Relaxed structures: TiNi4Zn2Ge

The Zn and Ti atoms of TiNi4Zn2Ge were arranged in different patterns on the sites that they share. All patterns used one cell of 16 atoms with 6 of these sites, and the atoms and the lattice relaxed.

TiNi4Zn2Ge (P4/mmm), P4/mmm order with 100% unlike pairs, relaxed in r2SCAN:
{"group": "P4/mmm", "cell": {"a": 4.056, "c": 5.879}, "sites": [["Ge", "1d", 0.5, 0.5, 0.5], ["Ni", "4i", 0, 0.5, 0.2587], ["Ti", "1a", 0, 0, 0], ["Zn", "1b", 0, 0, 0.5], ["Zn", "1c", 0.5, 0.5, 0]]}

TiNi4Zn2Ge (P4/mmm), P4/mmm order with 100% unlike pairs, relaxed in PBEsol:
{"group": "P4/mmm", "cell": {"a": 4.04, "c": 5.867}, "sites": [["Ge", "1d", 0.5, 0.5, 0.5], ["Ni", "4i", 0, 0.5, 0.2583], ["Ti", "1a", 0, 0, 0], ["Zn", "1b", 0, 0, 0.5], ["Zn", "1c", 0.5, 0.5, 0]]}

TiNi4Zn2Ge (P4/mmm), P4/mmm order with 100% unlike pairs, relaxed in r2SCAN+rVV10:
{"group": "P4/mmm", "cell": {"a": 4.043, "c": 5.856}, "sites": [["Ge", "1d", 0.5, 0.5, 0.5], ["Ni", "4i", 0, 0.5, 0.2587], ["Ti", "1a", 0, 0, 0], ["Zn", "1b", 0, 0, 0.5], ["Zn", "1c", 0.5, 0.5, 0]]}

TiNi4Zn2Ge (P4/mmm), P4/mmm order with 67% unlike pairs, relaxed in r2SCAN:
{"group": "P4/mmm", "cell": {"a": 4.243, "c": 5.376}, "sites": [["Ge", "1d", 0.5, 0.5, 0.5], ["Ni", "4i", 0, 0.5, 0.2549], ["Ti", "1c", 0.5, 0.5, 0], ["Zn", "1a", 0, 0, 0], ["Zn", "1b", 0, 0, 0.5]]}

TiNi4Zn2Ge (P4/mmm), P4/mmm order with 67% unlike pairs, relaxed in PBEsol:
{"group": "P4/mmm", "cell": {"a": 4.228, "c": 5.357}, "sites": [["Ge", "1d", 0.5, 0.5, 0.5], ["Ni", "4i", 0, 0.5, 0.2546], ["Ti", "1c", 0.5, 0.5, 0], ["Zn", "1a", 0, 0, 0], ["Zn", "1b", 0, 0, 0.5]]}

TiNi4Zn2Ge (P4/mmm), P4/mmm order with 67% unlike pairs, relaxed in r2SCAN+rVV10:
{"group": "P4/mmm", "cell": {"a": 4.225, "c": 5.364}, "sites": [["Ge", "1d", 0.5, 0.5, 0.5], ["Ni", "4i", 0, 0.5, 0.255], ["Ti", "1c", 0.5, 0.5, 0], ["Zn", "1a", 0, 0, 0], ["Zn", "1b", 0, 0, 0.5]]}

TiNi4Zn2Ge (Immm), relaxed in PBEsol:
{"group": "Immm", "cell": {"a": 5.778, "b": 5.994, "c": 11.108}, "sites": [["Ge", "4j", 0, 0.5, 0.2524], ["Ni", "16o", 0.2414, 0.2443, 0.373], ["Ti", "2b", 0, 0.5, 0.5], ["Ti", "2c", 0, 0, 0.5], ["Zn", "2a", 0, 0, 0], ["Zn", "2d", 0, 0.5, 0], ["Zn", "4i", 0, 0, 0.2443]]}

TiNi4Zn2Ge (Immm), relaxed in r2SCAN+rVV10:
{"group": "Immm", "cell": {"a": 5.782, "b": 5.978, "c": 11.129}, "sites": [["Ge", "4j", 0, 0.5, 0.2524], ["Ni", "16o", 0.2418, 0.2445, 0.3728], ["Ti", "2b", 0, 0.5, 0.5], ["Ti", "2c", 0, 0, 0.5], ["Zn", "2a", 0, 0, 0], ["Zn", "2d", 0, 0.5, 0], ["Zn", "4i", 0, 0, 0.2445]]}

TiNi4Zn2Ge (P4/mmm), P4/mmm order with 33% unlike pairs, relaxed in r2SCAN:
{"group": "P4/mmm", "cell": {"a": 4.068, "c": 5.816}, "sites": [["Ge", "1d", 0.5, 0.5, 0.5], ["Ni", "4i", 0, 0.5, 0.2523], ["Ti", "1b", 0, 0, 0.5], ["Zn", "1a", 0, 0, 0], ["Zn", "1c", 0.5, 0.5, 0]]}

TiNi4Zn2Ge (P4/mmm), P4/mmm order with 33% unlike pairs, relaxed in PBEsol:
{"group": "P4/mmm", "cell": {"a": 4.057, "c": 5.793}, "sites": [["Ge", "1d", 0.5, 0.5, 0.5], ["Ni", "4i", 0, 0.5, 0.2522], ["Ti", "1b", 0, 0, 0.5], ["Zn", "1a", 0, 0, 0], ["Zn", "1c", 0.5, 0.5, 0]]}

TiNi4Zn2Ge (P4/mmm), P4/mmm order with 33% unlike pairs, relaxed in r2SCAN+rVV10:
{"group": "P4/mmm", "cell": {"a": 4.058, "c": 5.784}, "sites": [["Ge", "1d", 0.5, 0.5, 0.5], ["Ni", "4i", 0, 0.5, 0.2517], ["Ti", "1b", 0, 0, 0.5], ["Zn", "1a", 0, 0, 0], ["Zn", "1c", 0.5, 0.5, 0]]}
